CaMgAu4 (F-43m)

CaMgAu4 was derived from CaMgNi4 (F-43m) by replacing Ni by Au.

The geometry is from PBEsol (VASP, 450 eV cutoff) under symmetry constraints. Single-point runs followed with the hybrid HSE06 (VASP). Values from the machine-learned potential SevenNet-0 and r2SCAN-L (VASP) follow a separate relaxation.

Computing times, on virtual CPUs of a shared Intel Xeon server
Method | k-points | One run
PBEsol (VASP) | 10×10×10 | not given
r2SCAN (GPAW) | 10×10×10 | 2.6 min on 8 CPUs
r2SCAN-L (VASP) | 10×10×10 | not given
HSE06 (VASP) | 8×8×8 | not given
SevenNet-0 | n/a | under 1 s on 1 CPU
One run is the wall time to compute the 6-atom cell from scratch, at fixed geometry with those k-points, plus any analysis of its bands, orbitals and charges, which differs between methods. HSE06 (VASP) takes its exact exchange from every second k-point along each axis.

A machine-learned potential finds that this structure, once disturbed, distorts and gains at least 6 meV per atom. HSE06 tends to make a metal's bands too wide and its moments too large, so a GGA is often nearer to measurement. r2SCAN-L is an orbital-free form of r2SCAN, which takes the density's Laplacian in place of the kinetic energy density. The density of states is a broadened average over interpolated bands, and can be 20% or more from the value at the Fermi level itself.

The crystal is cubic (F-43m). Its primitive cell in extended XYZ format, in Å:
6
Lattice="0 3.893 3.893 3.893 0 3.893 3.893 3.893 0" pbc="T T T"
Mg 5.839 5.839 5.839
Ca 0 0 0
Au 4.864 2.922 4.864
Au 4.864 4.864 2.922
Au 2.922 2.922 2.922
Au 2.922 4.864 4.864

Property | PBEsol | HSE06 | SevenNet-0 | r2SCAN-L
Formation energy (eV/atom) | −0.510 | n/a | −0.512 | −0.444
Volume per atom (Å³) | 19.67 | n/a | 20.82 | 20.65
Bulk modulus (GPa) | n/a | n/a | 89 | n/a
Density of states at E_F (states/eV per atom) | 0.54 | 0.46 | n/a | 0.54

It has no band gap in PBEsol, and the states at the Fermi level are mainly Au d and Au p. It has none in HSE06 either.

At 0 K, SevenNet-0 finds a vibration that is very soft or unstable.